Ge3Sb2Se3Te3 (C2/m)

The starting structure is that of Ge3Sb2Te6 (C2/m), with half of the Te replaced by Se in one ordered arrangement.

We optimised the atoms and lattice with plane-wave PBE, keeping the symmetry. We then ran r2SCAN on the result. For comparison we relaxed it with the machine-learned potential SevenNet-0.

Computing times, on virtual CPUs of a shared Intel Xeon (Granite Rapids) server
Method | k-points | One run
PBE | 6×6×4 | 2.3 min on 2 CPUs
r2SCAN | 6×6×4 | 2.1 min on 2 CPUs
SevenNet-0 | n/a | under 1 s on 1 CPU
One run is the wall time to compute the 11-atom cell from scratch, at fixed geometry with those k-points, plus any analysis of its bands, orbitals and charges, which differs between methods.

A machine-learned potential finds that this structure, once disturbed, distorts and gains at least 39 meV per atom. The density of states is a broadened average over interpolated bands, and can be 20% or more from the value at the Fermi level itself.

data_Ge3Sb2Se3Te3
_symmetry_space_group_name_H-M 'C2/m'
_symmetry_Int_Tables_number 12
_cell_length_a 12.986
_cell_length_b 5.959
_cell_length_c 8.358
_cell_angle_alpha 90
_cell_angle_beta 106.56
_cell_angle_gamma 90
loop_
_atom_site_label
_atom_site_fract_x
_atom_site_fract_y
_atom_site_fract_z
Ge1 0.3278 0 0.6618
Ge2 0 0 0.5
Se1 0.173 0 0.3619
Se2 0 0.5 0.5
Sb1 0.3323 0 0.1806
Te1 0.1583 0 0.8358
Te2 0 0.5 0

At 0 K, SevenNet-0 finds it unstable, with imaginary vibration at the zone centre (down to 119i cm⁻¹).

Method | Formation energy (eV/atom) | Volume per atom (Å³) | Density of states within 0.4 eV of E_F (states/eV per atom)
PBE | −0.085 | 28.18 | 0.25
SevenNet-0 | −0.138 | 28.81 | n/a
r2SCAN | n/a | n/a | 0.21

It has no band gap in PBE.